Relaxed structures: Ca2ZnO3

In Ca2ZnO3, a fraction x of the Zn atoms was replaced by Mg. Every composition used one cell of 12 atoms with 2 of these sites, and the atoms and the lattice relaxed.

Ca2ZnO3 (P-3m1), relaxed in PBEsol (our DFT code):
{"group": "P-3m1", "cell": {"a": 3.275, "c": 7.809}, "sites": [["Ca", "2d", "1/3", "2/3", 0.6793], ["O", "1b", 0, 0, 0.5], ["O", "2d", "1/3", "2/3", 0.147], ["Zn", "1a", 0, 0, 0]]}

Ca2ZnO3 (started in P-3m1), relaxed in BEEF-vdW (VASP):
{"group": "C2/m", "cell": {"a": 5.788, "b": 3.342, "c": 7.992, "beta": 90.01}, "sites": [["Ca", "4i", 0.1666, 0.5, 0.3219], ["O", "2c", 0, 0, 0.5], ["O", "4i", 0.1668, 0.5, 0.8506], ["Zn", "2a", 0, 0, 0]]}

Ca2ZnO3 (P-3m1), relaxed in HSE06 (our DFT code):
{"group": "P-3m1", "cell": {"a": 3.284, "c": 7.895}, "sites": [["Ca", "2d", "1/3", "2/3", 0.3214], ["O", "1b", 0, 0, 0.5], ["O", "2d", "1/3", "2/3", 0.8526], ["Zn", "1a", 0, 0, 0]]}

Ca2ZnO3 (started in P-3m1), relaxed in PBEsol+D3 (SIESTA):
{"group": "C2/m", "cell": {"a": 5.639, "b": 3.256, "c": 7.761, "beta": 90.01}, "sites": [["Ca", "4i", 0.1667, 0.5, 0.3205], ["O", "2c", 0, 0, 0.5], ["O", "4i", 0.1667, 0.5, 0.8537], ["Zn", "2a", 0, 0, 0]]}

Ca4MgZnO6 (C2/m), relaxed in PBEsol (our DFT code):
{"group": "C2/m", "cell": {"a": 16.763, "b": 3.257, "c": 5.65, "beta": 109.58}, "sites": [["Ca", "4i", 0.1604, 0, 0.8268], ["Ca", "4i", 0.1619, 0.5, 0.3296], ["Mg", "2a", 0, 0, 0], ["O", "4i", 0.0735, 0, 0.404], ["O", "4i", 0.0742, 0.5, 0.9129], ["O", "4i", 0.2498, 0.5, 0.75], ["Zn", "2d", 0, 0.5, 0.5]]}

Ca4MgZnO6 (C2/m), relaxed in BEEF-vdW (VASP):
{"group": "C2/m", "cell": {"a": 17.098, "b": 3.316, "c": 5.756, "beta": 109.56}, "sites": [["Ca", "4i", 0.1605, 0, 0.8272], ["Ca", "4i", 0.1622, 0.5, 0.3296], ["Mg", "2a", 0, 0, 0], ["O", "4i", 0.074, 0, 0.4026], ["O", "4i", 0.0744, 0.5, 0.9148], ["O", "4i", 0.2495, 0.5, 0.7501], ["Zn", "2d", 0, 0.5, 0.5]]}

Ca4MgZnO6 (C2/m), relaxed in HSE06 (our DFT code):
{"group": "C2/m", "cell": {"a": 16.876, "b": 3.268, "c": 5.667, "beta": 109.54}, "sites": [["Ca", "4i", 0.1605, 0, 0.8271], ["Ca", "4i", 0.1618, 0.5, 0.3292], ["Mg", "2a", 0, 0, 0], ["O", "4i", 0.0734, 0, 0.4038], ["O", "4i", 0.0738, 0.5, 0.9119], ["O", "4i", 0.2497, 0.5, 0.7501], ["Zn", "2d", 0, 0.5, 0.5]]}

Ca4MgZnO6 (C2/m), relaxed in PBEsol+D3 (SIESTA):
{"group": "C2/m", "cell": {"a": 16.693, "b": 3.243, "c": 5.618, "beta": 109.58}, "sites": [["Ca", "4i", 0.1605, 0, 0.8267], ["Ca", "4i", 0.1618, 0.5, 0.3294], ["Mg", "2a", 0, 0, 0], ["O", "4i", 0.0734, 0, 0.4042], ["O", "4i", 0.0741, 0.5, 0.9117], ["O", "4i", 0.2499, 0.5, 0.7501], ["Zn", "2d", 0, 0.5, 0.5]]}

Ca2MgO3 (started in P-3m1), relaxed in BEEF-vdW (VASP):
{"group": "C2/m", "cell": {"a": 5.717, "b": 3.301, "c": 8.102, "beta": 90.01}, "sites": [["Ca", "4i", 0.1666, 0.5, 0.3233], ["Mg", "2a", 0, 0, 0], ["O", "2c", 0, 0, 0.5], ["O", "4i", 0.1668, 0.5, 0.8532]]}
